Relaxed structures: Al2Zr2O7

Hydrostatic pressure was applied to Al2Zr2O7. The atoms and the lattice relaxed at each pressure.

Al2Zr2O7 (C2/m), at 4 GPa, relaxed in r2SCAN (VASP):
{"group": "C2/m", "cell": {"a": 7.544, "b": 7.1, "c": 5.122, "beta": 105.84}, "sites": [["Al", "4g", 0, 0.3154, 0], ["O", "2c", 0, 0, 0.5], ["O", "4i", 0.0318, 0.5, 0.7708], ["O", "8j", 0.1939, 0.233, 0.2321], ["Zr", "4i", 0.2444, 0.5, 0.5287]]}

Al2Zr2O7 (C2/m), at 4 GPa, relaxed in PBEsol (VASP):
{"group": "C2/m", "cell": {"a": 7.509, "b": 7.042, "c": 5.094, "beta": 105.01}, "sites": [["Al", "4g", 0, 0.3126, 0], ["O", "2c", 0, 0, 0.5], ["O", "4i", 0.0325, 0.5, 0.7686], ["O", "8j", 0.1966, 0.2349, 0.2337], ["Zr", "4i", 0.2421, 0.5, 0.5241]]}

Al2Zr2O7 (C2/m), at 8 GPa, relaxed in r2SCAN (VASP):
{"group": "C2/m", "cell": {"a": 7.511, "b": 6.986, "c": 5.051, "beta": 104.85}, "sites": [["Al", "4g", 0, 0.3129, 0], ["O", "2c", 0, 0, 0.5], ["O", "4i", 0.035, 0.5, 0.7702], ["O", "8j", 0.1955, 0.2364, 0.2322], ["Zr", "4i", 0.2418, 0.5, 0.5226]]}

Al2Zr2O7 (C2/m), at 8 GPa, relaxed in PBEsol (VASP):
{"group": "C2/m", "cell": {"a": 7.473, "b": 6.937, "c": 5.028, "beta": 104.12}, "sites": [["Al", "4g", 0, 0.31, 0], ["O", "2c", 0, 0, 0.5], ["O", "4i", 0.0347, 0.5, 0.768], ["O", "8j", 0.1982, 0.2376, 0.233], ["Zr", "4i", 0.2399, 0.5, 0.5187]]}

Al2Zr2O7 (C2/m), at 12 GPa, relaxed in r2SCAN (VASP):
{"group": "C2/m", "cell": {"a": 7.48, "b": 6.899, "c": 4.996, "beta": 104.14}, "sites": [["Al", "4g", 0, 0.3108, 0], ["O", "2c", 0, 0, 0.5], ["O", "4i", 0.0366, 0.5, 0.7697], ["O", "8j", 0.1967, 0.2383, 0.2315], ["Zr", "4i", 0.24, 0.5, 0.5184]]}

Al2Zr2O7 (C2/m), at 12 GPa, relaxed in PBEsol (VASP):
{"group": "C2/m", "cell": {"a": 7.441, "b": 6.849, "c": 4.974, "beta": 103.4}, "sites": [["Al", "4g", 0, 0.3075, 0], ["O", "2c", 0, 0, 0.5], ["O", "4i", 0.0362, 0.5, 0.7676], ["O", "8j", 0.1995, 0.2393, 0.2322], ["Zr", "4i", 0.2382, 0.5, 0.5144]]}
